FeB5Si4 (R3m)

The starting structure is that of SiC (R3m), with the Si on one of its sites replaced by Fe, and C replaced by B.

VASP relaxed the atoms and the lattice in PBE, with PBE PAW potentials (B, Si, Fe_pv), a 520 eV cutoff, Gaussian smearing of 0.1 eV and 9×9×9 k-points along the computed cell's own vectors. The spins are collinear and spin–orbit coupling is left out, so no moment has an orbital part. An atom's moment is the part within a sphere round it, so the atoms' moments needn't add up to the cell's. In a test, such moments on V to Ni lay typically 0.2 to 0.4 μB from measured ordered moments. In a test, a search of spin orders like the one below ended with antiparallel spins for three in four known antiferromagnets, and with parallel ones for seven in eight ferromagnets.

Computing times, on virtual CPUs of a shared Intel Xeon server
Method | k-points | Work | Runs | Total CPU time
PBE (VASP) | 9×9×9 | 1 cell of 20 atoms, relaxed | 12 | 6.4 h
A total includes any relaxation, mostly from another method's geometry, and further runs for band edges, spin states, other properties or references, whose cells and meshes can differ.

A machine-learned potential finds that the relaxed structure, once disturbed, distorts and gains about 58 meV per atom or more. The atoms moved far, or the cell changed much in shape, as it relaxed. So its bonds may not be those of the starting structure. The PBE formation energy is against the pure elements, each relaxed by the same method, and has no fitted corrections. In a test on known compounds, such values lay typically 0.05 eV per atom from measured enthalpies, and over 0.18 in one case of ten.

The crystal is trigonal (R3m). Its 20-atom cell in fractional coordinates:
a, b, c = 3.199, 3.199, 25.739 Å; α, β, γ = 93.56°, 90°, 120°
B 0.0672 0.1343 0.2015
B 0.6969 0.3938 0.0907
B 0.815 0.63 0.445
B 0.4373 0.8747 0.312
B 0.491 0.9821 0.4731
B 0.5672 0.1343 0.7015
B 0.1969 0.3938 0.5907
B 0.315 0.63 0.945
B 0.9373 0.8747 0.812
B 0.991 0.9821 0.9731
Si 0.0413 0.0826 0.1239
Si 0.6714 0.3429 0.0143
Si 0.7784 0.5568 0.3352
Si 0.4114 0.8227 0.2341
Si 0.5413 0.0826 0.6239
Si 0.1714 0.3429 0.5143
Si 0.2784 0.5568 0.8352
Si 0.9114 0.8227 0.7341
Fe 0.4651 0.9301 0.3952
Fe 0.9651 0.9301 0.8952

Spin moments in μB, in the same order of atoms:
PBE: 0.00 0.01 −0.03 0.03 0.00 0.00 −0.01 0.03 −0.03 0.00 0.00 0.00 −0.02 0.00 0.00 0.00 0.02 0.00 1.47 −1.47

Property | Method and value
Net spin moment of the 20-atom cell | PBE gives 0.00 μB
Formation energy | PBE gives 0.276 eV/atom
Volume | PBE gives 11.38 Å³ per atom

In PBE the state given has antiparallel spins that cancel, and no gap or one of under 0.1 eV. Its spins started with sizes of 3 μB on Fe. The cell was doubled to hold this order. The crystal was first relaxed from a start with parallel spins, and two other patterns of signs were then tried at that geometry. The lower lay 4 meV per atom of Fe below the first state, so it was relaxed in its turn and is the one given. The first had parallel spins, with a net moment of 2.88 μB for this cell. So small a difference leaves the true order open. The relaxation kept the symmetry of the atoms and their starting spins. Any distortions of under 0.02 Å were then averaged out.

As the formation energy is positive, the crystal is unstable against its elements in this method.